Trigonal Cu3Zn2 from first principles

This crystal was modelled from Ag3Zn2 (R-3m; itself made from Ag by substitution) by replacing Ag by Cu.

Structure relaxed by PBE in the program VASP. Relaxed separately: the machine-learned potential PET-MAD-S 1.6.

Computing times, on virtual CPUs of a shared server
Method | k-points | One run
PBE (VASP) | 13×13×13 | 2.4 min on 1 CPU
PET-MAD-S 1.6 | n/a | under 1 s on 1 CPU
One run is the wall time to compute the 5-atom cell from scratch, at fixed geometry with those k-points, plus any analysis of its bands, orbitals and charges, which differs between methods.

The density of states is a broadened average over interpolated bands, and can be 20% or more from the value at the Fermi level itself.

Property | PBE | PET-MAD-S 1.6
Formation energy (eV/atom) | −0.008 | −0.019
Volume per atom (Å³) | 13.02 | 12.45
Bulk modulus (GPa) | n/a | 110
Density of states at E_F (states/eV per atom) | 0.26 | n/a
Highest phonon at Γ (cm⁻¹) | n/a | 237

It has no band gap in PBE, and the states at the Fermi level are mainly Cu d and Cu p. Local-orbital PBEsol in the program SIESTA disagrees on the bulk modulus, giving 152 GPa.

At 0 K, local-orbital PBEsol in the program SIESTA finds no imaginary vibration at the zone centre.

data_Cu3Zn2
_symmetry_space_group_name_H-M 'R-3m'
_symmetry_Int_Tables_number 166
_cell_length_a 2.645
_cell_length_b 2.645
_cell_length_c 32.234
_cell_angle_alpha 90
_cell_angle_beta 90
_cell_angle_gamma 120
loop_
_atom_site_label
_atom_site_fract_x
_atom_site_fract_y
_atom_site_fract_z
Zn1 0 0 0.2968
Cu1 0 0 0.1029
Cu2 0 0 0.5